Relaxed structures: ZrTiCu2Si4

In ZrTiCu2Si4, a fraction x of the Zr atoms was replaced by Hf. Every composition used one cell of 16 atoms with 2 of these sites, and the atoms and the lattice relaxed.

ZrTiCu2Si4 (P4mm), relaxed in PBEsol (VASP):
{"group": "P4mm", "cell": {"a": 3.62, "c": 8.698}, "sites": [["Cu", "2c", 0, 0.5, 0.7193], ["Si", "1a", 0, 0, 0.8982], ["Si", "1b", 0.5, 0.5, 0.5365], ["Si", "2c", 0, 0.5, 0.2436], ["Ti", "1a", 0, 0, 0.4669], ["Zr", "1b", 0.5, 0.5, 0.999]]}

HfZrTi2Cu4Si8 (I4mm), relaxed in PBEsol (VASP):
{"group": "I4mm", "cell": {"a": 5.113, "c": 17.337}, "sites": [["Cu", "8c", 0.2496, 0.2496, 0.8601], ["Hf", "2a", 0, 0, 0.9992], ["Si", "2a", 0, 0, 0.2685], ["Si", "2a", 0, 0, 0.7681], ["Si", "4b", 0, 0.5, 0.4501], ["Si", "8c", 0.2495, 0.2495, 0.1211], ["Ti", "4b", 0, 0.5, 0.2331], ["Zr", "2a", 0, 0, 0.4994]]}

HfTiCu2Si4 (P4mm), relaxed in r2SCAN (VASP):
{"group": "P4mm", "cell": {"a": 3.619, "c": 8.743}, "sites": [["Cu", "2c", 0, 0.5, 0.721], ["Hf", "1b", 0.5, 0.5, 0.9992], ["Si", "1a", 0, 0, 0.8985], ["Si", "1b", 0.5, 0.5, 0.5397], ["Si", "2c", 0, 0.5, 0.241], ["Ti", "1a", 0, 0, 0.4649]]}

HfTiCu2Si4 (P4mm), relaxed in PBEsol (VASP):
{"group": "P4mm", "cell": {"a": 3.611, "c": 8.639}, "sites": [["Cu", "2c", 0, 0.5, 0.7211], ["Hf", "1b", 0.5, 0.5, 0.9982], ["Si", "1a", 0, 0, 0.9021], ["Si", "1b", 0.5, 0.5, 0.5365], ["Si", "2c", 0, 0.5, 0.241], ["Ti", "1a", 0, 0, 0.4653]]}
